Tetragonal WRu2Ge from first principles

This crystal was derived from WRu2Ga (P4/mmm) by replacing Ga by Ge.

How was it computed?
r2SCAN: meta-GGA DFT, gave the structure
HSE06: hybrid DFT, relaxed for itself

Computing times, on virtual CPUs of a shared AMD EPYC server
Method | k-points | One run
r2SCAN | 13×13×6 | 30 s on 1 CPU
r2SCAN+D3(BJ)-ATM+SOC | 13×13×6 | 44 s on 1 CPU
HSE06 | 11×11×5 | 22 s on 4 CPUs
One run is the wall time to compute the 4-atom cell from scratch, at fixed geometry with those k-points, plus any analysis of its bands, orbitals and charges, which differs between methods.

The plasma energy is the unscreened one, from the bands' slopes on the Fermi surface, which was sampled on a fine grid of its own, and not on the k-mesh. It is not the plasmon's energy, which is shifted by transitions between bands. Among metals that have been measured, Drude fits to optical data mostly come within 10% of such values for simple and noble metals. They are up to about 40% lower for transition metals and their compounds, and lower still for strongly correlated ones. The mean over directions is a root mean square. Spin-orbit coupling can matter with W: in tests on metals with 5d elements, it lowered the plasma energy by 5% typically and 17% at most. The product ρλ of resistivity and mean free path follows from the Fermi surface alone, which was sampled on a fine grid of its own, and not on the k-mesh. It assumes one mean free path λ for all electrons, and gives neither ρ nor λ by itself. The smaller it is, the less resistivity a thin film's or wire's surfaces add. As a guide to real films it is rough: among metals that have been measured, fits to resistivity against thickness match it for some, and are larger for most, at times tenfold. The mean over directions is a harmonic one, and can be far from the value in any one direction: here the values in the basal plane and along c differ by a factor of up to 1.9. Spin-orbit coupling can matter with W: in tests on W and Pt, it raised ρλ by 10 to 25%. HSE06 tends to make a metal's bands too wide and its moments too large, so a GGA is often nearer to measurement.

Where are the atoms?
The crystal is tetragonal (P4/mmm). Its primitive cell in POSCAR format:
WRu2Ge
1.0
2.8965 0 0
0 2.8965 0
0 0 6.6992
Ge Ru W
1 2 1
Direct
0.5 0.5 0.5
0 0 0.273
0 0 0.727
0.5 0.5 0

What does the calculation predict?
Formation energy (eV/atom): r2SCAN gives −0.085, HSE06 gives −0.190
Volume per atom (Å³): r2SCAN gives 14.05, HSE06 gives 13.87
Drude plasma energy (mean over directions), in eV: r2SCAN gives 6.40
Resistivity times mean free path, ρλ (mean over directions), in 10⁻¹⁶ Ω m²: r2SCAN gives 8.00

It has no band gap in r2SCAN, and the states at the Fermi level are mainly Ru d and W d. It has none in HSE06 either.

What is known of its stability?
At 0 K, PBEsol in a DFT program finds an imaginary vibration in a supercell of 128 atoms, which may only come from too few k-points, though HSE06 finds no imaginary vibration at the zone centre.